Relaxed structures: VRh

Hydrostatic pressure was applied to VRh. The atoms and the lattice relaxed at each pressure.

VRh (P4/mmm), relaxed in AM05 (VASP):
{"group": "P4/mmm", "cell": {"a": 2.697, "c": 3.611}, "sites": [["Rh", "1d", 0.5, 0.5, 0.5], ["V", "1a", 0, 0, 0]]}

VRh (P4/mmm), relaxed in rMS-RPBEl (VASP):
{"group": "P4/mmm", "cell": {"a": 2.723, "c": 3.633}, "sites": [["Rh", "1d", 0.5, 0.5, 0.5], ["V", "1a", 0, 0, 0]]}

VRh (P4/mmm), relaxed in SCAN (VASP):
{"group": "P4/mmm", "cell": {"a": 2.707, "c": 3.614}, "sites": [["Rh", "1d", 0.5, 0.5, 0.5], ["V", "1a", 0, 0, 0]]}

VRh (P4/mmm), at 3 GPa, relaxed in r2SCAN (our DFT code):
{"group": "P4/mmm", "cell": {"a": 2.708, "c": 3.611}, "sites": [["Rh", "1d", 0.5, 0.5, 0.5], ["V", "1a", 0, 0, 0]]}

VRh (P4/mmm), at 3 GPa, relaxed in PBEsol (our DFT code):
{"group": "P4/mmm", "cell": {"a": 2.69, "c": 3.603}, "sites": [["Rh", "1d", 0.5, 0.5, 0.5], ["V", "1a", 0, 0, 0]]}

VRh (P4/mmm), at 3 GPa, relaxed in AM05 (VASP):
{"group": "P4/mmm", "cell": {"a": 2.686, "c": 3.598}, "sites": [["Rh", "1d", 0.5, 0.5, 0.5], ["V", "1a", 0, 0, 0]]}

VRh (P4/mmm), at 3 GPa, relaxed in rMS-RPBEl (VASP):
{"group": "P4/mmm", "cell": {"a": 2.711, "c": 3.621}, "sites": [["Rh", "1d", 0.5, 0.5, 0.5], ["V", "1a", 0, 0, 0]]}

VRh (P4/mmm), at 3 GPa, relaxed in HSE06 (our DFT code):
{"group": "P4/mmm", "cell": {"a": 2.683, "c": 3.62}, "sites": [["Rh", "1d", 0.5, 0.5, 0.5], ["V", "1a", 0, 0, 0]]}

VRh (P4/mmm), at 6 GPa, relaxed in r2SCAN (our DFT code):
{"group": "P4/mmm", "cell": {"a": 2.698, "c": 3.599}, "sites": [["Rh", "1d", 0.5, 0.5, 0.5], ["V", "1a", 0, 0, 0]]}

VRh (P4/mmm), at 6 GPa, relaxed in PBEsol (our DFT code):
{"group": "P4/mmm", "cell": {"a": 2.68, "c": 3.591}, "sites": [["Rh", "1d", 0.5, 0.5, 0.5], ["V", "1a", 0, 0, 0]]}

VRh (P4/mmm), at 6 GPa, relaxed in AM05 (VASP):
{"group": "P4/mmm", "cell": {"a": 2.676, "c": 3.586}, "sites": [["Rh", "1d", 0.5, 0.5, 0.5], ["V", "1a", 0, 0, 0]]}

VRh (P4/mmm), at 6 GPa, relaxed in rMS-RPBEl (VASP):
{"group": "P4/mmm", "cell": {"a": 2.7, "c": 3.609}, "sites": [["Rh", "1d", 0.5, 0.5, 0.5], ["V", "1a", 0, 0, 0]]}

VRh (P4/mmm), at 6 GPa, relaxed in HSE06 (our DFT code):
{"group": "P4/mmm", "cell": {"a": 2.674, "c": 3.608}, "sites": [["Rh", "1d", 0.5, 0.5, 0.5], ["V", "1a", 0, 0, 0]]}

VRh (P4/mmm), at 9 GPa, relaxed in r2SCAN (our DFT code):
{"group": "P4/mmm", "cell": {"a": 2.688, "c": 3.588}, "sites": [["Rh", "1d", 0.5, 0.5, 0.5], ["V", "1a", 0, 0, 0]]}

VRh (P4/mmm), at 9 GPa, relaxed in PBEsol (our DFT code):
{"group": "P4/mmm", "cell": {"a": 2.67, "c": 3.58}, "sites": [["Rh", "1d", 0.5, 0.5, 0.5], ["V", "1a", 0, 0, 0]]}

VRh (P4/mmm), at 9 GPa, relaxed in AM05 (VASP):
{"group": "P4/mmm", "cell": {"a": 2.667, "c": 3.575}, "sites": [["Rh", "1d", 0.5, 0.5, 0.5], ["V", "1a", 0, 0, 0]]}

VRh (P4/mmm), at 9 GPa, relaxed in rMS-RPBEl (VASP):
{"group": "P4/mmm", "cell": {"a": 2.689, "c": 3.597}, "sites": [["Rh", "1d", 0.5, 0.5, 0.5], ["V", "1a", 0, 0, 0]]}

VRh (P4/mmm), at 9 GPa, relaxed in HSE06 (our DFT code):
{"group": "P4/mmm", "cell": {"a": 2.665, "c": 3.596}, "sites": [["Rh", "1d", 0.5, 0.5, 0.5], ["V", "1a", 0, 0, 0]]}

VRh (P4/mmm), at 12 GPa, relaxed in r2SCAN (our DFT code):
{"group": "P4/mmm", "cell": {"a": 2.678, "c": 3.577}, "sites": [["Rh", "1d", 0.5, 0.5, 0.5], ["V", "1a", 0, 0, 0]]}

VRh (P4/mmm), at 12 GPa, relaxed in PBEsol (our DFT code):
{"group": "P4/mmm", "cell": {"a": 2.661, "c": 3.569}, "sites": [["Rh", "1d", 0.5, 0.5, 0.5], ["V", "1a", 0, 0, 0]]}

VRh (P4/mmm), at 12 GPa, relaxed in AM05 (VASP):
{"group": "P4/mmm", "cell": {"a": 2.658, "c": 3.564}, "sites": [["Rh", "1d", 0.5, 0.5, 0.5], ["V", "1a", 0, 0, 0]]}

VRh (P4/mmm), at 12 GPa, relaxed in rMS-RPBEl (VASP):
{"group": "P4/mmm", "cell": {"a": 2.679, "c": 3.587}, "sites": [["Rh", "1d", 0.5, 0.5, 0.5], ["V", "1a", 0, 0, 0]]}

VRh (P4/mmm), at 12 GPa, relaxed in HSE06 (our DFT code):
{"group": "P4/mmm", "cell": {"a": 2.656, "c": 3.585}, "sites": [["Rh", "1d", 0.5, 0.5, 0.5], ["V", "1a", 0, 0, 0]]}
